Monoclinic Sn4H8N2S2 from first principles

Sn4H8N2S2 was built from C4H8N2S2 (C2/c) by replacing C by Sn.

Our DFT code relaxed the cell in r2SCAN+rVV10, with our DFT code's soft PAW datasets, plane waves to 500 eV, Gaussian smearing of 0.02 eV. That geometry also served for G0W0@r2SCAN (VASP). A copy was also relaxed with rVV10 (our DFT code).

Computing times, on virtual CPUs of a shared AMD EPYC server
Method | k-points | One run
r2SCAN+rVV10 (our DFT code) | 3×3×2 | 47 s on 2 CPUs
rVV10 (our DFT code) | 3×3×2 | 58 s on 1 CPU
TASK (VASP) | 3×3×2 | not given
r2SCAN+rVV10+SOC (our DFT code) | 3×3×2 | 31 s on 6 CPUs
M06-SX (VASP) | 2×2×1 | not given
HSE06 (VASP) | 2×2×1 | not given
G0W0@r2SCAN (VASP) | 2×2×1 | not given
evGW0@PBEsol (VASP) | 2×2×1 | not given
One run is the wall time to compute the 32-atom cell from scratch, at fixed geometry with those k-points, plus any analysis of its bands, orbitals and charges, which differs between methods.

An atom moved by 1.2 Å as the cell relaxed, so its bonds may not be those that it was built with. The G0W0@r2SCAN k-mesh misses a band edge, which was reached by a step of 0.15 eV along the r2SCAN+rVV10 bands. The formation energy's elemental references include the S8 molecule.

The crystal is monoclinic, C2/c (No. 15), with a = 14.266 Å, b = 5.559 Å, c = 13.340 Å, β = 98.9°. Its sites are H 8f (0.1659, 0.644, 0.0831), 8f (0.0661, 0.202, 0.0207), 8f (0.1285, 0.195, 0.4068), 8f (0.0750, 0.279, 0.2016); Sn 8f (0.3790, 0.060, 0.3109), 8f (0.4049, 0.400, 0.0923); N 8f (0.0167, 0.183, 0.7014); S 8f (0.2799, 0.159, 0.1501).

At 0 K, rVV10 finds no imaginary vibration at the zone centre. In r2SCAN+rVV10 it is unstable against its elements.

Property | Method and value
Band gap (eV) | r2SCAN+rVV10 gives 1.78, G0W0@r2SCAN gives 2.74, rVV10 gives 1.07
Formation energy (eV/atom) | r2SCAN+rVV10 gives 0.199, rVV10 gives 0.232
Volume per atom (Å³) | r2SCAN+rVV10 gives 16.33, rVV10 gives 16.41
Bulk modulus (GPa) | r2SCAN+rVV10 gives 10, rVV10 gives 13

In r2SCAN+rVV10 the gap is indirect; the valence edge is mainly N p. The self-consistent evGW0@PBEsol in the program VASP gives a band gap of 2.67 eV.